Relaxed structures: Pd2In

In Pd2In, one Pd atom in 16 (site 1 of 2) was replaced by Ni, Pt or Au. All runs used one cell of 24 atoms, in which the atoms and the lattice relaxed.

Pd2In (Pnma), relaxed in r2SCAN+rVV10:
{"group": "Pnma", "cell": {"a": 5.622, "b": 4.218, "c": 8.235}, "sites": [["In", "4c", 0.1758, 0.25, 0.9005], ["Pd", "4c", 0.0681, 0.25, 0.231], ["Pd", "4c", 0.1574, 0.25, 0.5724]]}

Pd2In (Pnma), relaxed in HSE06:
{"group": "Pnma", "cell": {"a": 5.661, "b": 4.253, "c": 8.263}, "sites": [["In", "4c", 0.1809, 0.25, 0.8992], ["Pd", "4c", 0.0639, 0.25, 0.2285], ["Pd", "4c", 0.1606, 0.25, 0.5714]]}

Pd2In (Pnma), relaxed in HSE03:
{"group": "Pnma", "cell": {"a": 5.663, "b": 4.258, "c": 8.269}, "sites": [["In", "4c", 0.1807, 0.25, 0.8993], ["Pd", "4c", 0.0639, 0.25, 0.2288], ["Pd", "4c", 0.1607, 0.25, 0.5715]]}

Ni substituting for Pd (site 1 of 2) in Pd2In (Pnma), 1 in 16, relaxed in r2SCAN:
24
Lattice="-5.6216 4.2253 0.0032 5.6216 4.2253 -0.0032 0.0047 -4.2253 -8.2574" pbc="T T T"
Pd 3.695 1.056 -7.725
Pd -1.927 1.056 -7.641
In -4.632 1.056 -7.457
In 0.989 1.056 -7.412
Pd -0.389 -1.06 -6.352
Pd -0.389 3.173 -6.352
Pd 2.427 -1.058 -6.041
Pd 2.427 3.171 -6.041
In 3.795 1.056 -4.967
In -1.826 1.056 -4.912
Pd 0.873 5.282 -4.753
Pd 0.905 1.056 -4.693
Pd -0.896 -1.042 -3.518
Pd -0.896 3.154 -3.518
In -3.773 3.128 -3.297
In 1.849 3.21 -3.3
Ni -2.41 1.056 -2.176
Pd -2.436 5.282 -2.226
Pd 0.32 1.056 -1.903
Pd 0.456 5.282 -1.922
In 4.633 3.146 -0.834
In -0.989 3.192 -0.831
Pd -3.685 3.147 -0.609
Pd 1.937 3.191 -0.612

Ni substituting for Pd (site 1 of 2) in Pd2In (Pnma), 1 in 16, relaxed in PBEsol:
24
Lattice="-5.5909 4.1731 0.0041 5.5909 4.1731 -0.0041 0.006 -4.1731 -8.2314" pbc="T T T"
Pd 3.657 1.043 -7.688
Pd -1.935 1.043 -7.612
In -4.627 1.043 -7.435
In 0.962 1.043 -7.398
Pd -0.415 -1.046 -6.314
Pd -0.415 3.132 -6.314
Pd 2.385 -1.045 -6.038
Pd 2.385 3.132 -6.038
In -1.836 1.043 -4.895
In 3.754 1.043 -4.945
Pd 0.88 1.043 -4.691
Pd 0.851 5.216 -4.744
Pd -0.869 -1.028 -3.498
Pd -0.869 3.115 -3.498
In -3.732 3.092 -3.292
In 1.859 3.168 -3.296
Ni -2.369 1.043 -2.156
Pd -2.393 5.216 -2.204
Pd 0.356 1.043 -1.912
Pd 0.475 5.216 -1.929
In -0.962 3.149 -0.821
In 4.629 3.111 -0.825
Pd -3.645 3.11 -0.615
Pd 1.946 3.149 -0.619

Ni substituting for Pd (site 1 of 2) in Pd2In (Pnma), 1 in 16, relaxed in r2SCAN+rVV10:
24
Lattice="-5.5921 4.2033 0.0026 5.5921 4.2033 -0.0026 0.0039 -4.2033 -8.2234" pbc="T T T"
Pd 3.67 1.051 -7.689
Pd -1.922 1.051 -7.607
In -4.617 1.051 -7.43
In 0.974 1.051 -7.386
Pd -0.394 -1.054 -6.319
Pd -0.394 3.156 -6.319
Pd 2.407 -1.052 -6.022
Pd 2.407 3.154 -6.022
In -1.826 1.051 -4.888
In 3.767 1.051 -4.942
Pd 0.895 1.051 -4.677
Pd 0.864 5.254 -4.735
Pd -0.886 -1.037 -3.501
Pd -0.886 3.138 -3.501
In -3.745 3.112 -3.287
In 1.847 3.193 -3.29
Ni -2.392 1.051 -2.162
Pd -2.417 5.254 -2.21
Pd 0.327 1.051 -1.902
Pd 0.458 5.254 -1.919
In 4.616 3.131 -0.826
In -0.976 3.174 -0.823
Pd -3.662 3.132 -0.609
Pd 1.93 3.173 -0.611

Ni substituting for Pd (site 1 of 2) in Pd2In (Pnma), 1 in 16, relaxed in HSE06:
24
Lattice="-5.6266 4.2415 0.0078 5.6266 4.2415 -0.0078 0.0116 -4.2415 -8.2477" pbc="T T T"
Pd 3.715 1.06 -7.716
Pd -1.905 1.06 -7.638
In -4.61 1.06 -7.436
In 1.014 1.06 -7.399
Pd -0.363 -1.065 -6.359
Pd -0.363 3.185 -6.359
Pd 2.454 -1.063 -6.019
Pd 2.454 3.184 -6.019
In 3.824 1.06 -4.97
In -1.802 1.06 -4.912
Pd 0.925 1.06 -4.684
Pd 0.895 5.302 -4.74
Pd -0.904 -1.048 -3.521
Pd -0.904 3.169 -3.521
In -3.791 3.138 -3.281
In 1.835 3.224 -3.289
Ni -2.429 1.06 -2.201
Pd -2.455 5.302 -2.235
Pd 0.31 1.06 -1.891
Pd 0.429 5.302 -1.905
In -1.014 3.197 -0.837
In 4.613 3.165 -0.845
Pd -3.707 3.162 -0.596
Pd 1.919 3.2 -0.604

Pt substituting for Pd (site 1 of 2) in Pd2In (Pnma), 1 in 16, relaxed in r2SCAN:
24
Lattice="-5.6638 4.2265 -0.0154 5.6638 4.2265 0.0154 -0.0226 -4.2265 -8.2852" pbc="T T T"
Pd -1.964 1.057 -7.687
Pd 3.688 1.057 -7.674
In -4.682 1.057 -7.477
In 0.971 1.057 -7.445
Pd -0.408 -1.059 -6.383
Pd -0.408 3.172 -6.383
Pd 2.426 -1.061 -6.048
Pd 2.426 3.174 -6.048
In -1.844 1.057 -4.971
In 3.814 1.057 -4.958
Pd 0.882 1.057 -4.739
Pd 0.86 5.283 -4.748
Pd -0.889 -1.06 -3.544
Pd -0.889 3.173 -3.544
In -3.836 3.169 -3.331
In 1.828 3.171 -3.315
Pt -2.442 1.057 -2.234
Pd -2.447 5.283 -2.232
Pd 0.383 1.057 -1.911
Pd 0.395 5.283 -1.901
In -1.004 3.173 -0.83
In 4.66 3.166 -0.814
Pd -3.728 3.163 -0.61
Pd 1.936 3.177 -0.595

Pt substituting for Pd (site 1 of 2) in Pd2In (Pnma), 1 in 16, relaxed in PBEsol:
24
Lattice="-5.6267 4.1799 -0.0139 5.6267 4.1799 0.0139 -0.0203 -4.1799 -8.2545" pbc="T T T"
Pd -1.969 1.045 -7.65
Pd 3.653 1.045 -7.641
In -4.671 1.045 -7.453
In 0.948 1.045 -7.426
Pd -0.429 -1.047 -6.34
Pd -0.429 3.137 -6.34
Pd 2.386 -1.047 -6.043
Pd 2.386 3.137 -6.043
In -1.854 1.045 -4.948
In 3.771 1.045 -4.935
Pd 0.855 1.045 -4.733
Pd 0.842 5.225 -4.737
Pd -0.87 -1.046 -3.52
Pd -0.87 3.136 -3.52
In -3.792 3.138 -3.326
In 1.834 3.132 -3.312
Pt -2.402 1.045 -2.208
Pd -2.404 5.225 -2.208
Pd 0.406 1.045 -1.918
Pd 0.42 5.225 -1.913
In -0.971 3.142 -0.817
In 4.655 3.128 -0.803
Pd -3.682 3.128 -0.617
Pd 1.945 3.141 -0.603

Pt substituting for Pd (site 1 of 2) in Pd2In (Pnma), 1 in 16, relaxed in r2SCAN+rVV10:
24
Lattice="-5.6315 4.2071 -0.0123 5.6315 4.2071 0.0123 -0.018 -4.2071 -8.2491" pbc="T T T"
Pd -1.953 1.052 -7.652
Pd 3.67 1.052 -7.64
In -4.66 1.052 -7.444
In 0.961 1.052 -7.418
Pd -0.406 -1.054 -6.348
Pd -0.406 3.157 -6.348
Pd 2.411 -1.055 -6.029
Pd 2.411 3.159 -6.029
In -1.839 1.052 -4.946
In 3.788 1.052 -4.935
Pd 0.875 1.052 -4.722
Pd 0.857 5.259 -4.729
Pd -0.88 -1.054 -3.526
Pd -0.88 3.158 -3.526
In -3.805 3.156 -3.318
In 1.826 3.154 -3.306
Pt -2.423 1.052 -2.217
Pd -2.427 5.259 -2.215
Pd 0.388 1.052 -1.909
Pd 0.397 5.259 -1.9
In -0.989 3.159 -0.821
In 4.643 3.152 -0.809
Pd -3.703 3.149 -0.608
Pd 1.929 3.162 -0.595

Pt substituting for Pd (site 1 of 2) in Pd2In (Pnma), 1 in 16, relaxed in HSE06:
24
Lattice="-5.6671 4.2427 -0.0197 5.6671 4.2427 0.0197 -0.029 -4.2427 -8.2738" pbc="T T T"
Pd -1.951 1.061 -7.682
Pd 3.702 1.061 -7.668
In -4.667 1.061 -7.463
In 0.987 1.061 -7.427
Pd -0.391 -1.064 -6.39
Pd -0.391 3.185 -6.39
Pd 2.444 -1.063 -6.025
Pd 2.444 3.185 -6.025
In -1.83 1.061 -4.97
In 3.835 1.061 -4.956
Pd 0.895 1.061 -4.724
Pd 0.875 5.303 -4.733
Pd -0.911 -1.062 -3.546
Pd -0.911 3.183 -3.546
In -3.861 3.18 -3.322
In 1.806 3.184 -3.302
Pt -2.468 1.061 -2.243
Pd -2.471 5.303 -2.244
Pd 0.358 1.061 -1.894
Pd 0.375 5.303 -1.882
In -1.028 3.185 -0.838
In 4.639 3.179 -0.818
Pd -3.747 3.173 -0.609
Pd 1.92 3.191 -0.589

Au substituting for Pd (site 1 of 2) in Pd2In (Pnma), 1 in 16, relaxed in r2SCAN:
24
Lattice="-5.6564 4.2485 -0.0383 5.6564 4.2485 0.0383 -0.0563 -4.2485 -8.3097" pbc="T T T"
Pd -1.995 1.062 -7.734
Pd 3.698 1.062 -7.68
In -4.697 1.062 -7.504
In 0.974 1.062 -7.466
Pd -0.437 -1.062 -6.402
Pd -0.437 3.186 -6.402
Pd 2.39 -1.055 -6.048
Pd 2.39 3.18 -6.048
In -1.878 1.062 -5.047
In 3.791 1.062 -4.961
Pd 0.817 1.062 -4.767
Pd 0.845 5.311 -4.753
Pd -0.954 -1.05 -3.559
Pd -0.954 3.174 -3.559
In -3.899 3.226 -3.369
In 1.757 3.147 -3.331
Pd -2.439 5.311 -2.26
Au -2.434 1.062 -2.21
Pd 0.38 1.062 -1.882
Pd 0.405 5.311 -1.923
In -0.958 3.223 -0.811
In 4.698 3.15 -0.773
Pd -3.697 3.191 -0.633
Pd 1.959 3.182 -0.595

Au substituting for Pd (site 1 of 2) in Pd2In (Pnma), 1 in 16, relaxed in PBEsol:
24
Lattice="-5.6186 4.2021 -0.0324 5.6186 4.2021 0.0324 -0.0474 -4.2021 -8.2752" pbc="T T T"
Pd -1.989 1.051 -7.69
Pd 3.664 1.051 -7.645
In -4.679 1.051 -7.474
In 0.955 1.051 -7.443
Pd -0.452 -1.05 -6.356
Pd -0.452 3.151 -6.356
Pd 2.356 -1.044 -6.044
Pd 2.356 3.145 -6.044
In -1.882 1.051 -5.013
In 3.751 1.051 -4.938
Pd 0.802 1.051 -4.755
Pd 0.829 5.253 -4.742
Pd -0.926 -1.039 -3.533
Pd -0.926 3.14 -3.533
In -3.847 3.19 -3.358
In 1.772 3.113 -3.326
Au -2.395 1.051 -2.187
Pd -2.398 5.253 -2.232
Pd 0.403 1.051 -1.892
Pd 0.426 5.253 -1.933
In 4.686 3.115 -0.768
In -0.932 3.188 -0.801
Pd 1.963 3.146 -0.603
Pd -3.655 3.157 -0.635

Au substituting for Pd (site 1 of 2) in Pd2In (Pnma), 1 in 16, relaxed in r2SCAN+rVV10:
24
Lattice="-5.6256 4.2263 -0.0357 5.6256 4.2263 0.0357 -0.0524 -4.2263 -8.2746" pbc="T T T"
Pd -1.982 1.057 -7.697
Pd 3.676 1.057 -7.647
In -4.676 1.057 -7.474
In 0.962 1.057 -7.439
Pd -0.437 -1.057 -6.367
Pd -0.437 3.17 -6.367
Pd 2.374 -1.05 -6.032
Pd 2.374 3.163 -6.032
In -1.874 1.057 -5.019
In 3.764 1.057 -4.938
Pd 0.813 1.057 -4.749
Pd 0.839 5.283 -4.736
Pd -0.943 -1.045 -3.54
Pd -0.943 3.158 -3.54
In -3.867 3.208 -3.357
In 1.759 3.131 -3.321
Au -2.416 1.057 -2.197
Pd -2.42 5.283 -2.243
Pd 0.385 1.057 -1.882
Pd 0.406 5.283 -1.921
In 4.68 3.135 -0.768
In -0.945 3.204 -0.804
Pd -3.673 3.174 -0.631
Pd 1.952 3.165 -0.595

Au substituting for Pd (site 1 of 2) in Pd2In (Pnma), 1 in 16, relaxed in HSE06:
24
Lattice="-5.6574 4.268 -0.0474 5.6574 4.268 0.0474 -0.0697 -4.268 -8.2985" pbc="T T T"
Pd -1.989 1.067 -7.735
Pd 3.701 1.067 -7.672
In -4.686 1.067 -7.493
In 0.982 1.067 -7.447
Pd -0.427 -1.068 -6.409
Pd -0.427 3.202 -6.409
Pd 2.399 -1.059 -6.024
Pd 2.399 3.193 -6.024
In -1.866 1.067 -5.055
In 3.807 1.067 -4.956
Pd 0.825 1.067 -4.753
Pd 0.855 5.335 -4.735
Pd -0.98 -1.049 -3.56
Pd -0.98 3.183 -3.56
In -3.929 3.243 -3.364
In 1.728 3.159 -3.317
Pd -2.462 5.335 -2.276
Au -2.46 1.067 -2.218
Pd 0.355 1.067 -1.863
Pd 0.384 5.335 -1.901
In -0.978 3.237 -0.818
In 4.679 3.165 -0.771
Pd -3.712 3.203 -0.635
Pd 1.945 3.199 -0.588

Au substituting for Pd (site 1 of 2) in Pd2In (Pnma), 1 in 16, relaxed in HSE03:
24
Lattice="-5.6617 4.2712 -0.0463 5.6617 4.2712 0.0463 -0.0681 -4.2712 -8.3068" pbc="T T T"
Pd -1.99 1.068 -7.741
Pd 3.705 1.068 -7.679
In -4.69 1.068 -7.501
In 0.983 1.068 -7.456
Pd -0.427 -1.068 -6.412
Pd -0.427 3.204 -6.412
Pd 2.401 -1.06 -6.033
Pd 2.401 3.195 -6.033
In -1.868 1.068 -5.058
In 3.809 1.068 -4.96
Pd 0.826 1.068 -4.759
Pd 0.856 5.339 -4.741
Pd -0.98 -1.05 -3.563
Pd -0.98 3.186 -3.563
In -3.929 3.246 -3.368
In 1.733 3.161 -3.322
Pd -2.462 5.339 -2.275
Au -2.46 1.068 -2.217
Pd 0.357 1.068 -1.868
Pd 0.386 5.339 -1.907
In -0.977 3.239 -0.818
In 4.685 3.167 -0.771
Pd -3.715 3.206 -0.636
Pd 1.947 3.201 -0.589
